Computed properties of BaB2C2 (I4/mcm)

BaB2C2 was derived from CaB2C2 (I4/mcm) by replacing Ca by Ba.

How was it computed?
The geometry is from r2SCAN (our DFT code, 500 eV cutoff) under symmetry constraints. Single-point runs followed with the hybrid HSE06 (VASP).

Computing times, on virtual CPUs of a shared AMD EPYC server
Method | k-points | One run
r2SCAN (our DFT code) | 6×6×6 | 25 s on 1 CPU
rSCAN (Quantum ESPRESSO) | 6×6×6 | not given
mTASK (VASP) | 6×6×6 | not given
r2SCANh (VASP) | 4×4×4 | not given
HSE06 (VASP) | 4×4×4 | not given
One run is the wall time to compute the 10-atom cell from scratch, at fixed geometry with those k-points, plus any analysis of its bands, orbitals and charges, which differs between methods.

The formation energy's elemental references include diamond-cubic C. For the thermal conductivity, force constants were fitted to randomly displaced supercells, with k-meshes of their own, for the phonons' Boltzmann equation with three-phonon, four-phonon and isotope scattering. The crystal is perfect, ordered and at its 0 K volume, and conduction and scattering by electrons are left out. With r2SCAN or PBEsol, half of about 90 measured crystals came within a fifth and nine in ten within a factor of 2, not counting the softest and most anharmonic, for which no value is given. A learned potential lacks long-range dipole forces, and is typically 10 to 25% from DFT.

Where are the atoms?
The crystal is tetragonal (I4/mcm). Its primitive cell in POSCAR format:
BaB2C2
1.0
-2.7121 2.7121 4.5209
2.7121 -2.7121 4.5209
2.7121 2.7121 -4.5209
B C Ba
4 4 2
Direct
0.1403 0.6403 0.7806
0.8597 0.3597 0.2194
0.6403 0.8597 0.5
0.3597 0.1403 0.5
0.3425 0.8425 0.185
0.6575 0.1575 0.815
0.8425 0.6575 0.5
0.1575 0.3425 0.5
0.75 0.75 0
0.25 0.25 0

What does the calculation predict?
Property | r2SCAN | HSE06
Band gap (eV) | 0.13 | 0.42
Formation energy (eV/atom) | −0.346 | n/a
Volume per atom (Å³) | 13.30 | n/a
Mean lattice thermal conductivity at 300 K (W/(m K)) | 32.4 | n/a

With a new fit of force constants to other supercells, with denser k-meshes, and a denser mesh of phonons, r2SCAN gives a mean lattice thermal conductivity at 300 K of 35.3 W/(m K).

What is known of its stability?
At 0 K, r2SCAN finds no imaginary vibration at the zone centre.